Relaxed structures: Fe7CoNi6

The amount of Cu in Fe7CoNi6 was varied, by putting it in place of one Ni atom (site 2 of 3) in cells of 28 and 14 atoms. In each cell the atoms and the lattice relaxed.

Cu substituting for Ni (site 2 of 3) in Fe7CoNi6 (P4/mmm), 8.33% Cu, spin-polarized, relaxed in PBEsol (VASP):
28
Lattice="-2.4703 2.4703 0 -2.4703 -2.4703 0 2.4703 0 24.7987" pbc="T T T"
Fe -2.47 0 1.733
Fe 0 0 1.733
Ni -1.235 -1.235 3.503
Ni -1.235 1.235 3.5
Fe -2.47 0 5.262
Fe 0 0 5.262
Cu -1.235 -1.235 7.081
Ni -1.235 1.235 7.079
Fe -2.47 0 8.901
Fe 0 0 8.901
Ni -1.235 -1.235 10.66
Ni -1.235 1.235 10.663
Fe -2.47 0 12.43
Fe 0 0 12.43
Ni -1.235 -1.235 14.193
Ni -1.235 1.235 14.195
Fe -2.47 0 15.96
Fe 0 0 15.96
Ni -1.235 -1.235 17.727
Ni -1.235 1.235 17.727
Fe -2.47 0 19.489
Fe 0 0 19.489
Ni -1.235 -1.235 21.256
Ni -1.235 1.235 21.255
Fe -2.47 0 23.021
Fe 0 0 23.021
Co -1.235 -1.235 24.775
Co -1.235 1.235 24.776

Cu substituting for Ni (site 2 of 3) in Fe7CoNi6 (P4/mmm), 16.7% Cu, spin-polarized, relaxed in PBEsol (VASP):
14
Lattice="2.4676 0 0 0 2.4676 0 0 0 24.8933" pbc="T T T"
Fe 0 0 1.716
Ni 1.234 1.234 3.489
Fe 0 0 5.244
Cu 1.234 1.234 7.107
Fe 0 0 8.971
Ni 1.234 1.234 10.724
Fe 0 0 12.497
Ni 1.234 1.234 14.264
Fe 0 0 16.031
Ni 1.234 1.234 17.801
Fe 0 0 19.565
Ni 1.234 1.234 21.335
Fe 0 0 23.102
Co 1.234 1.234 24.854
